Relaxed structures: MgAg6

A uniaxial stress strained MgAg6 along [100]. Positive strain is tensile. Indices refer to the conventional cell of the ordered crystal (I4/mmm). On the cubic axes of the simpler crystal in which Mg and Ag aren't told apart, [100] is of the type <110>. The atoms and the rest of the lattice relaxed, so that the only stress is the imposed one.

MgAg6 (I4/mmm), relaxed in PBEsol (VASP):
{"group": "I4/mmm", "cell": {"a": 2.926, "c": 27.612}, "sites": [["Ag", "4e", 0, 0, 0.1433], ["Ag", "4e", 0, 0, 0.2856], ["Ag", "4e", 0, 0, 0.4285], ["Mg", "2a", 0, 0, 0]]}

MgAg6 (I4/mmm), -1% uniaxial strain along [100], relaxed in PBEsol (VASP):
{"group": "Immm", "cell": {"a": 2.897, "b": 2.928, "c": 27.806}, "sites": [["Ag", "4i", 0, 0, 0.1433], ["Ag", "4i", 0, 0, 0.2856], ["Ag", "4i", 0, 0, 0.4286], ["Mg", "2a", 0, 0, 0]]}

MgAg6 (I4/mmm), -0.5% uniaxial strain along [100], relaxed in PBEsol (VASP):
{"group": "Immm", "cell": {"a": 2.912, "b": 2.927, "c": 27.711}, "sites": [["Ag", "4i", 0, 0, 0.1433], ["Ag", "4i", 0, 0, 0.2856], ["Ag", "4i", 0, 0, 0.4286], ["Mg", "2a", 0, 0, 0]]}

MgAg6 (I4/mmm), +0.5% uniaxial strain along [100], relaxed in PBEsol (VASP):
{"group": "Immm", "cell": {"a": 2.926, "b": 2.941, "c": 27.504}, "sites": [["Ag", "4i", 0, 0, 0.1434], ["Ag", "4i", 0, 0, 0.2856], ["Ag", "4i", 0, 0, 0.4285], ["Mg", "2a", 0, 0, 0]]}

MgAg6 (I4/mmm), +1% uniaxial strain along [100], relaxed in PBEsol (VASP):
{"group": "Immm", "cell": {"a": 2.925, "b": 2.956, "c": 27.392}, "sites": [["Ag", "4i", 0, 0, 0.1434], ["Ag", "4i", 0, 0, 0.2856], ["Ag", "4i", 0, 0, 0.4284], ["Mg", "2a", 0, 0, 0]]}

MgAg6 (I4/mmm), +1% uniaxial strain along [100], other dimensions held, relaxed in PBEsol (VASP):
{"group": "Immm", "cell": {"a": 2.926, "b": 2.956, "c": 27.612}, "sites": [["Ag", "4i", 0, 0, 0.1435], ["Ag", "4i", 0, 0, 0.2856], ["Ag", "4i", 0, 0, 0.4283], ["Mg", "2a", 0, 0, 0]]}
